Relaxed structures: Ag5F4I

Biaxial strain was applied to Ag5F4I in the (001) plane. Positive strain is tensile. Indices refer to the conventional cell of the ordered crystal (I4/m). The atoms and the rest of the lattice relaxed, so that the only stress is the imposed one.

Ag5F4I (I4/m), relaxed in HSE06 (VASP):
{"group": "I4/m", "cell": {"a": 8.098, "c": 5.495}, "sites": [["Ag", "2a", 0, 0, 0], ["Ag", "8h", 0.1204, 0.6739, 0.5], ["F", "8h", 0.0983, 0.6937, 0], ["I", "2b", 0, 0, 0.5]]}

Ag5F4I (I4/m), relaxed in PBEsol (Quantum ESPRESSO):
{"group": "I4/m", "cell": {"a": 7.897, "c": 5.359}, "sites": [["Ag", "2a", 0, 0, 0], ["Ag", "8h", 0.1147, 0.6675, 0.5], ["F", "8h", 0.1068, 0.698, 0], ["I", "2b", 0, 0, 0.5]]}

Ag5F4I (I4/m), +0.75% biaxial strain in the (001) plane, relaxed in HSE06 (VASP):
{"group": "I4/m", "cell": {"a": 8.158, "c": 5.454}, "sites": [["Ag", "2a", 0, 0, 0], ["Ag", "8h", 0.121, 0.674, 0.5], ["F", "8h", 0.0978, 0.6929, 0], ["I", "2b", 0, 0, 0.5]]}

Ag5F4I (I4/m), +0.75% biaxial strain in the (001) plane, relaxed in PBEsol (Quantum ESPRESSO):
{"group": "I4/m", "cell": {"a": 7.956, "c": 5.329}, "sites": [["Ag", "2a", 0, 0, 0], ["Ag", "8h", 0.1174, 0.6706, 0.5], ["F", "8h", 0.1036, 0.6949, 0], ["I", "2b", 0, 0, 0.5]]}

Ag5F4I (I4/m), +0.75% biaxial strain in the (001) plane, relaxed in r2SCAN (VASP):
{"group": "I4/m", "cell": {"a": 8.048, "c": 5.355}, "sites": [["Ag", "2a", 0, 0, 0], ["Ag", "8h", 0.1189, 0.6668, 0.5], ["F", "8h", 0.1072, 0.6946, 0], ["I", "2b", 0, 0, 0.5]]}

Ag5F4I (I4/m), +1.5% biaxial strain in the (001) plane, relaxed in HSE06 (VASP):
{"group": "I4/m", "cell": {"a": 8.219, "c": 5.417}, "sites": [["Ag", "2a", 0, 0, 0], ["Ag", "8h", 0.1216, 0.6744, 0.5], ["F", "8h", 0.097, 0.6923, 0], ["I", "2b", 0, 0, 0.5]]}

Ag5F4I (I4/m), +1.5% biaxial strain in the (001) plane, relaxed in PBEsol (Quantum ESPRESSO):
{"group": "I4/m", "cell": {"a": 8.015, "c": 5.298}, "sites": [["Ag", "2a", 0, 0, 0], ["Ag", "8h", 0.1192, 0.6727, 0.5], ["F", "8h", 0.1012, 0.693, 0], ["I", "2b", 0, 0, 0.5]]}

Ag5F4I (I4/m), +1.5% biaxial strain in the (001) plane, relaxed in r2SCAN (VASP):
{"group": "I4/m", "cell": {"a": 8.108, "c": 5.323}, "sites": [["Ag", "2a", 0, 0, 0], ["Ag", "8h", 0.1204, 0.6678, 0.5], ["F", "8h", 0.1061, 0.6931, 0], ["I", "2b", 0, 0, 0.5]]}

Ag5F4I (I4/m), +2.25% biaxial strain in the (001) plane, relaxed in HSE06 (VASP):
{"group": "I4/m", "cell": {"a": 8.279, "c": 5.382}, "sites": [["Ag", "2a", 0, 0, 0], ["Ag", "8h", 0.122, 0.6746, 0.5], ["F", "8h", 0.0961, 0.6919, 0], ["I", "2b", 0, 0, 0.5]]}

Ag5F4I (I4/m), +2.25% biaxial strain in the (001) plane, relaxed in PBEsol (Quantum ESPRESSO):
{"group": "I4/m", "cell": {"a": 8.074, "c": 5.268}, "sites": [["Ag", "2a", 0, 0, 0], ["Ag", "8h", 0.1204, 0.6741, 0.5], ["F", "8h", 0.0993, 0.6917, 0], ["I", "2b", 0, 0, 0.5]]}

Ag5F4I (I4/m), +2.25% biaxial strain in the (001) plane, relaxed in r2SCAN (VASP):
{"group": "I4/m", "cell": {"a": 8.168, "c": 5.292}, "sites": [["Ag", "2a", 0, 0, 0], ["Ag", "8h", 0.1217, 0.6684, 0.5], ["F", "8h", 0.1052, 0.6917, 0], ["I", "2b", 0, 0, 0.5]]}

Ag5F4I (I4/m), +2.25% biaxial strain in the (001) plane, other dimensions held, relaxed in HSE06 (VASP):
{"group": "I4/m", "cell": {"a": 8.279, "c": 5.496}, "sites": [["Ag", "2a", 0, 0, 0], ["Ag", "8h", 0.121, 0.6753, 0.5], ["F", "8h", 0.0932, 0.6939, 0], ["I", "2b", 0, 0, 0.5]]}

Ag5F4I (I4/m), +2.25% biaxial strain in the (001) plane, other dimensions held, relaxed in PBEsol (Quantum ESPRESSO):
{"group": "I4/m", "cell": {"a": 8.074, "c": 5.358}, "sites": [["Ag", "2a", 0, 0, 0], ["Ag", "8h", 0.1195, 0.6744, 0.5], ["F", "8h", 0.0977, 0.693, 0], ["I", "2b", 0, 0, 0.5]]}

Ag5F4I (I4/m), +2.25% biaxial strain in the (001) plane, other dimensions held, relaxed in r2SCAN (VASP):
{"group": "I4/m", "cell": {"a": 8.168, "c": 5.388}, "sites": [["Ag", "2a", 0, 0, 0], ["Ag", "8h", 0.121, 0.6689, 0.5], ["F", "8h", 0.1037, 0.6929, 0], ["I", "2b", 0, 0, 0.5]]}
